HgZn4STe4 (Imm2)

The starting structure is that of CdZn4SSe4 (Imm2), with Se replaced by Te and Cd replaced by Hg.

Structure relaxed by HSE06 in our DFT code. Relaxed separately: r2SCAN (our DFT code) and the machine-learned potential MACE-MPA-0.

Computing times, on virtual CPUs of a shared AMD EPYC server
Method | k-points | One run
HSE06 (our DFT code) | 6×6×6 | 4.6 min on 12 CPUs
HSE06 (VASP) | 4×4×4 | not given
r2SCAN (our DFT code) | 6×6×6 | 2.9 min on 4 CPUs
r2SCAN+D3(BJ) (our DFT code) | 6×6×6 | 2.4 min on 1 CPU
MACE-MPA-0 | n/a | under 1 s on 1 CPU
One run is the wall time to compute the 10-atom cell from scratch, at fixed geometry with those k-points, plus any analysis of its bands, orbitals and charges, which differs between methods. Semilocal runs correct the energies, forces and stresses of HSE06 (VASP) for a coarse k-mesh, and a single run's time leaves them out.

Spin-orbit coupling is left out of the properties listed below, though the crystal holds Hg and Te. The formation energy's elemental references include the S8 molecule.

The crystal is orthorhombic (Imm2). Its primitive cell in extended XYZ format, in Å:
10
Lattice="-4.3198 0 0 0 0 -6.0915 2.1599 -10.723 -3.0457" pbc="T T T"
S -2.16 0 -4.392
Zn -2.16 -1.963 -3.105
Zn 0 -4.355 -6.137
Zn -2.16 -6.368 -3.091
Zn 0 -8.76 -6.151
Te 0 -2.177 -1.571
Te -2.16 -4.197 -4.604
Te 0 -6.526 -7.65
Te -2.16 -8.546 -4.617
Hg 0 0 -5.892

Band gap (eV): HSE06 gives 1.49, r2SCAN gives 1.06
Formation energy (eV/atom): HSE06 gives −0.573, r2SCAN gives −0.529, MACE-MPA-0 gives −0.454
Volume per atom (Å³): HSE06 gives 28.22, r2SCAN gives 27.88, MACE-MPA-0 gives 29.08
Bulk modulus (GPa): MACE-MPA-0 gives 45

In HSE06 the gap is direct; the valence edge is mainly Te p; the conduction edge is mainly Te s, Zn s and Hg s. SOGGA typically makes a semiconductor's gap 1.2 eV too narrow. SOGGA in the program VASP disagrees on the band gap, giving 0.53 eV. Local-orbital LDA in the program SIESTA disagrees on the band gap, giving 0.58 eV.

At 0 K, PBEsol in our DFT code finds no imaginary vibration at the zone centre.